Crystal record: Ir4SO3Cl4 (P3m1)

Ir4SO3Cl4 was modelled from IrSCl (Cm) by replacing 75% of the S by O in an ordered pattern.

How was it computed?
The geometry is from HSE06+D3 (VASP, 520 eV cutoff) under symmetry constraints. Single-point runs followed with the hybrid DD-PBE0 (VASP). Values from r2SCAN+D3(BJ) (our DFT code) and rVV10 (our DFT code) follow a separate relaxation.

Computing times, on virtual CPUs of a shared AMD EPYC server
Method | k-points | One run
HSE06+D3 (VASP) | 3×2×2 | not given
rVV10 (our DFT code) | 5×4×4 | 26 s on 1 CPU
r2SCAN+D3(BJ) (our DFT code) | 5×4×4 | 38 s on 1 CPU
DD-PBE0 (VASP) | 3×2×2 | not given
One run is the wall time to compute the 12-atom cell from scratch, at fixed geometry with those k-points, plus any analysis of its bands, orbitals and charges, which differs between methods. One run of DD-PBE0 (VASP) leaves out the run for its permittivity. Semilocal runs correct the energies, forces and stresses of HSE06+D3 (VASP) for a coarse k-mesh, and a single run's time leaves them out.

The DD-PBE0 k-mesh misses a band edge, which was reached by a step of 0.35 eV along the r2SCAN+D3(BJ) bands. Spin-orbit coupling is left out of the properties listed below, though the crystal holds Ir. The formation energy's elemental references include the S8 molecule. HSE06+D3 (VASP): In tests on layered crystals, this functional mostly had a layer's own lattice within 1%, but put the layers 2 to 3% too far apart. DD-PBE0 is a dielectric-dependent global hybrid on PBE, whose share of exact exchange is 1/ε∞. By the cell's electronic permittivity in r2SCAN, 1/ε∞ is 13.1%. The HSE06+D3 k-mesh is coarse, which can put its gap about 0.1 eV off.

Where are the atoms?
The crystal is trigonal, P3m1 (No. 156), with a = 6.662 Å, c = 5.109 Å. Its sites are O 3d (0.3389, 0.1695, 0.179); S 1b (1/3, 2/3, 0.236); Cl 3d (0.1643, 0.3287, 0.753), 1c (2/3, 1/3, 0.689); Ir 3d (0.5056, 0.0112, 0.003), 1a (0, 0, 0.009).

What does the calculation predict?
Property | HSE06+D3 | r2SCAN+D3(BJ) | DD-PBE0 | rVV10
Band gap (eV) | 2.35 | 1.14 | 1.95 | 0.74
Formation energy (eV/atom) | n/a | −0.395 | n/a | −0.379
Volume per atom (Å³) | 16.36 | 16.10 | n/a | 16.61
Bulk modulus (GPa) | n/a | n/a | n/a | 52
Harmonic-mean electron mass (m_e) | n/a | 0.772 | n/a | 0.729
Harmonic-mean hole mass (m_e) | n/a | 1.79 | n/a | 1.63

In HSE06+D3 the gap is indirect.

What is known of its stability?
At 0 K, HSE06+D3 finds no imaginary vibration at the zone centre.